Relaxed structures: BaPtZn3

Films of BaPtZn3 were cut with (010) or (110) faces. Each has the bulk's composition, and bare surfaces. Indices refer to the conventional cell of the ordered crystal (Cmc21). The in-plane lattice was held at the bulk's, and all atoms relaxed.

BaPtZn3 (Cmc21), relaxed in PBEsol:
{"group": "Cmc2_1", "cell": {"a": 4.319, "b": 11.973, "c": 8.118}, "sites": [["Ba", "4a", 0, 0.087, 0.9993], ["Pt", "4a", 0, 0.2292, 0.6759], ["Zn", "4a", 0, 0.2102, 0.3612], ["Zn", "4a", 0, 0.3854, 0.1482], ["Zn", "4a", 0, 0.4116, 0.829]]}

BaPtZn3 (Cmc21), relaxed in r2SCAN+D3(BJ)-ATM:
{"group": "Cmc2_1", "cell": {"a": 4.353, "b": 12.114, "c": 8.142}, "sites": [["Ba", "4a", 0, 0.0834, 0.9994], ["Pt", "4a", 0, 0.2277, 0.6742], ["Zn", "4a", 0, 0.2124, 0.3594], ["Zn", "4a", 0, 0.3838, 0.1487], ["Zn", "4a", 0, 0.4059, 0.832]]}

The (010) surface of BaPtZn3 (Cmc21), 12.0 Å film, relaxed in r2SCAN:
20
Lattice="8.1758 0 0 0 4.3646 0 0 0 22.8897" pbc="T T F"
Zn 5.503 2.182 6.185
Ba 0.108 0 6.391
Zn 3.152 2.182 7.084
Zn 5.128 0 7.777
Pt 2.598 0 8.191
Pt 6.687 2.182 8.388
Zn 1.046 2.182 8.921
Zn 6.949 0 9.818
Zn 1.353 0 10.371
Ba 4.045 2.182 10.464
Ba 8.133 2.182 12.426
Zn 5.44 0 12.519
Zn 2.861 0 13.072
Zn 5.134 2.182 13.969
Pt 2.6 2.182 14.502
Pt 6.685 0 14.698
Zn 1.04 0 15.113
Zn 7.24 2.182 15.806
Ba 4.196 0 16.499
Zn 1.415 2.182 16.705

The (010) surface of BaPtZn3 (Cmc21), 12.0 Å film, relaxed in PBEsol:
20
Lattice="8.118 0 0 0 4.3196 0 0 0 22.8897" pbc="T T F"
Zn 5.463 2.16 6.233
Ba 0.086 0 6.537
Zn 3.126 2.16 7.137
Zn 5.082 0 7.83
Pt 2.565 0 8.274
Pt 6.637 2.16 8.446
Zn 1.032 2.16 9.01
Zn 6.899 0 9.904
Ba 4.028 2.16 10.442
Zn 1.392 0 10.489
Zn 5.451 0 12.401
Ba 8.087 2.16 12.448
Zn 2.84 0 12.986
Zn 5.091 2.16 13.88
Pt 2.578 2.16 14.443
Pt 6.624 0 14.616
Zn 1.023 0 15.06
Zn 7.185 2.16 15.753
Ba 4.145 0 16.353
Zn 1.404 2.16 16.657

The (010) surface of BaPtZn3 (Cmc21), 12.0 Å film, relaxed in r2SCAN+D3(BJ)-ATM:
20
Lattice="8.1422 0 0 0 4.353 0 0 0 22.8897" pbc="T T F"
Zn 5.483 2.176 6.211
Ba 0.109 0 6.414
Zn 3.135 2.176 7.104
Zn 5.111 0 7.805
Pt 2.584 0 8.217
Pt 6.656 2.176 8.419
Zn 1.04 2.176 8.949
Zn 6.916 0 9.854
Zn 1.357 0 10.402
Ba 4.028 2.176 10.467
Ba 8.099 2.176 12.422
Zn 5.428 0 12.488
Zn 2.845 0 13.036
Zn 5.111 2.176 13.941
Pt 2.585 2.176 14.47
Pt 6.656 0 14.672
Zn 1.039 0 15.085
Zn 7.206 2.176 15.786
Ba 4.18 0 16.475
Zn 1.412 2.176 16.678

The (110) surface of BaPtZn3 (Cmc21), 8.1 Å film, relaxed in r2SCAN:
20
Lattice="8.1758 0 0 0 6.5046 0 0 0 20.4196" pbc="T T F"
Ba 0.278 1.471 6.489
Zn 5.005 2.652 7.126
Zn 6.837 4.623 7.634
Zn 1.361 4.891 7.567
Pt 2.613 2.788 7.703
Zn 5.575 0.273 8.254
Zn 3.027 0.634 8.912
Pt 6.747 2.437 8.981
Zn 1.048 2.536 9.715
Ba 4.078 4.148 9.972
Ba 8.166 5.864 10.447
Zn 5.135 0.972 10.705
Pt 2.659 1.071 11.438
Zn 7.115 2.874 11.508
Zn 1.487 3.235 12.166
Pt 6.701 0.72 12.716
Zn 2.749 5.39 12.786
Zn 5.449 5.121 12.852
Zn 0.917 0.856 13.293
Ba 4.366 2.037 13.93

The (110) surface of BaPtZn3 (Cmc21), 8.1 Å film, relaxed in PBEsol:
20
Lattice="8.118 0 0 0 6.3642 0 0 0 20.4196" pbc="T T F"
Ba 0.241 1.41 6.556
Zn 5.025 2.612 7.118
Pt 2.63 2.668 7.66
Zn 6.842 4.504 7.684
Zn 1.391 4.787 7.705
Zn 5.477 0.219 8.267
Zn 2.936 0.505 8.863
Pt 6.689 2.331 9.046
Zn 1.042 2.542 9.68
Ba 4.037 3.98 9.955
Ba 8.096 5.817 10.465
Zn 5.101 0.89 10.739
Pt 2.63 1.102 11.373
Zn 6.995 2.927 11.556
Zn 1.418 3.213 12.153
Zn 5.45 5.009 12.714
Zn 2.783 5.292 12.735
Pt 6.689 0.764 12.76
Zn 0.966 0.821 13.302
Ba 4.3 2.022 13.863

The (110) surface of BaPtZn3 (Cmc21), 8.1 Å film, relaxed in r2SCAN+D3(BJ)-ATM:
20
Lattice="8.1422 0 0 0 6.4362 0 0 0 20.4196" pbc="T T F"
Ba 0.262 1.476 6.485
Zn 4.999 2.659 7.119
Zn 6.83 4.592 7.628
Zn 1.403 4.888 7.606
Pt 2.61 2.759 7.699
Zn 5.525 0.276 8.251
Zn 2.976 0.587 8.884
Pt 6.715 2.419 9.002
Zn 1.041 2.527 9.714
Ba 4.058 4.089 9.984
Ba 8.129 5.818 10.435
Zn 5.112 0.944 10.705
Pt 2.644 1.052 11.417
Zn 7.047 2.884 11.536
Zn 1.454 3.195 12.169
Pt 6.681 0.712 12.72
Zn 5.474 5.019 12.814
Zn 2.759 5.315 12.791
Zn 0.928 0.812 13.301
Ba 4.333 1.995 13.935
